Relaxed structures: Be4I5Br3

Biaxial strain was applied to Be4I5Br3 in the (001) plane. Positive strain is tensile. Indices refer to the conventional cell of the ordered crystal (P1). The atoms and the rest of the lattice relaxed, so that the only stress is the imposed one.

Be4I5Br3 (P1), relaxed in r2SCAN+D3(BJ) (VASP):
12
Lattice="-1.9602 6.6615 -0.0091 6.9207 0.0128 -0.0105 0.0808 0.1079 -8.3319" pbc="T T T"
I -1.401 5.179 -7.411
Be 0.627 0.931 -7.344
I 2.881 1.799 -7.226
I -0.383 1.827 -5.339
Be 1.892 2.627 -5.175
Br 2.067 4.805 -4.968
I 2.976 1.831 -3.162
Be 3.133 4.246 -3.134
I 5.42 5.037 -3.081
Br 2.287 5.138 -1.317
Be 4.34 5.878 -1.09
Br 6.411 1.395 -0.862

Be4I5Br3 (P1), relaxed in PBE+D3(BJ) (VASP):
12
Lattice="-1.9544 6.6011 -0.0002 6.8646 0.0021 -0.0009 0.0686 0.0924 -8.2429" pbc="T T T"
Be 0.612 0.909 -7.263
I -1.404 5.102 -7.313
I 2.863 1.764 -7.153
I -0.406 1.795 -5.265
Be 1.865 2.591 -5.115
Br 2.035 4.771 -4.922
I 2.946 1.788 -3.113
Be 3.095 4.197 -3.089
I 5.377 4.977 -3.044
Br 2.239 5.075 -1.27
Be 4.294 5.813 -1.06
Br 6.357 1.392 -0.858

Be4I5Br3 (P1), -0.5% biaxial strain in the (001) plane, relaxed in r2SCAN+D3(BJ) (VASP):
12
Lattice="-1.9502 6.6287 -0.0096 6.8868 0.0131 -0.0075 0.077 0.1071 -8.3608" pbc="T T T"
Be 0.619 0.928 -7.37
I -1.397 5.144 -7.443
I 2.872 1.794 -7.247
I -0.39 1.814 -5.361
Be 1.883 2.613 -5.192
Br 2.057 4.791 -4.98
I 2.958 1.813 -3.177
Be 3.115 4.227 -3.142
I 5.401 5.014 -3.083
Br 2.267 5.11 -1.323
Be 4.318 5.849 -1.091
Br 6.379 1.398 -0.857

Be4I5Br3 (P1), -0.5% biaxial strain in the (001) plane, relaxed in PBE+D3(BJ) (VASP):
12
Lattice="-1.9445 6.568 -0.0005 6.8302 0.0023 0.0022 0.0645 0.0912 -8.271" pbc="T T T"
Be 0.603 0.905 -7.288
I -1.4 5.067 -7.344
I 2.854 1.758 -7.173
I -0.414 1.781 -5.286
Be 1.856 2.577 -5.132
Br 2.025 4.756 -4.934
I 2.928 1.77 -3.127
Be 3.077 4.176 -3.098
I 5.358 4.954 -3.045
Br 2.218 5.046 -1.276
Be 4.272 5.784 -1.061
Br 6.324 1.395 -0.853

Be4I5Br3 (P1), -1% biaxial strain in the (001) plane, relaxed in r2SCAN+D3(BJ) (VASP):
12
Lattice="-1.9404 6.5954 -0.0103 6.8522 0.013 -0.0044 0.0729 0.1064 -8.3939" pbc="T T T"
I -1.394 5.109 -7.481
Be 0.611 0.925 -7.399
I 2.862 1.788 -7.27
I -0.398 1.8 -5.386
Be 1.874 2.6 -5.212
Br 2.048 4.776 -4.994
I 2.94 1.794 -3.195
Be 3.097 4.206 -3.153
I 5.382 4.991 -3.086
Br 2.245 5.081 -1.33
Be 4.296 5.819 -1.093
Br 6.346 1.4 -0.852

Be4I5Br3 (P1), -1% biaxial strain in the (001) plane, relaxed in PBE+D3(BJ) (VASP):
12
Lattice="-1.9347 6.535 -0.0012 6.7959 0.0023 0.0051 0.0607 0.0905 -8.3012" pbc="T T T"
I -1.397 5.033 -7.378
Be 0.595 0.902 -7.315
I 2.844 1.752 -7.194
I -0.421 1.768 -5.308
Be 1.847 2.563 -5.15
Br 2.016 4.741 -4.947
I 2.91 1.752 -3.142
Be 3.058 4.157 -3.107
I 5.339 4.931 -3.048
Br 2.197 5.017 -1.283
Be 4.251 5.755 -1.063
Br 6.292 1.398 -0.849

Be4I5Br3 (P1), -1.5% biaxial strain in the (001) plane, relaxed in r2SCAN+D3(BJ) (VASP):
12
Lattice="-1.9306 6.5621 -0.0117 6.8176 0.013 -0.0019 0.0697 0.107 -8.4274" pbc="T T T"
I -1.39 5.076 -7.519
Be 0.603 0.923 -7.43
I 2.852 1.784 -7.295
I -0.405 1.787 -5.411
Be 1.865 2.587 -5.233
Br 2.039 4.762 -5.009
I 2.923 1.776 -3.213
Be 3.078 4.187 -3.164
I 5.363 4.968 -3.089
Br 2.224 5.051 -1.339
Be 4.275 5.79 -1.096
Br 6.313 1.403 -0.849

Be4I5Br3 (P1), -1.5% biaxial strain in the (001) plane, relaxed in PBE+D3(BJ) (VASP):
12
Lattice="-1.9249 6.502 -0.0018 6.7616 0.0023 0.0078 0.057 0.0898 -8.3324" pbc="T T T"
I -1.393 4.998 -7.413
Be 0.587 0.899 -7.343
I 2.834 1.746 -7.216
I -0.429 1.754 -5.331
Be 1.838 2.548 -5.169
Br 2.006 4.726 -4.96
I 2.893 1.734 -3.158
Be 3.04 4.137 -3.117
I 5.32 4.908 -3.051
Br 2.177 4.989 -1.29
Be 4.229 5.725 -1.065
Br 6.26 1.4 -0.845

Be4I5Br3 (P1), -1.5% biaxial strain in the (001) plane, other dimensions held, relaxed in r2SCAN+D3(BJ) (VASP):
12
Lattice="-1.9306 6.5621 -0.009 6.8176 0.013 -0.0107 0.0802 0.1066 -8.3329" pbc="T T T"
I -1.372 5.075 -7.416
Be 0.615 0.922 -7.347
I 2.865 1.779 -7.231
I -0.4 1.787 -5.337
Be 1.869 2.587 -5.179
Br 2.037 4.763 -4.971
I 2.933 1.776 -3.166
Be 3.082 4.186 -3.133
I 5.366 4.964 -3.073
Br 2.224 5.054 -1.312
Be 4.274 5.792 -1.088
Br 6.31 1.405 -0.863

Be4I5Br3 (P1), -1.5% biaxial strain in the (001) plane, other dimensions held, relaxed in PBE+D3(BJ) (VASP):
12
Lattice="-1.9249 6.502 -0.0002 6.7616 0.0023 -0.001 0.0677 0.091 -8.243" pbc="T T T"
Be 0.599 0.9 -7.265
I -1.376 4.999 -7.317
I 2.848 1.743 -7.156
I -0.423 1.755 -5.262
Be 1.843 2.55 -5.118
Br 2.006 4.728 -4.926
I 2.902 1.734 -3.114
Be 3.043 4.137 -3.088
I 5.324 4.905 -3.036
Br 2.176 4.991 -1.266
Be 4.229 5.727 -1.059
Br 6.257 1.402 -0.86
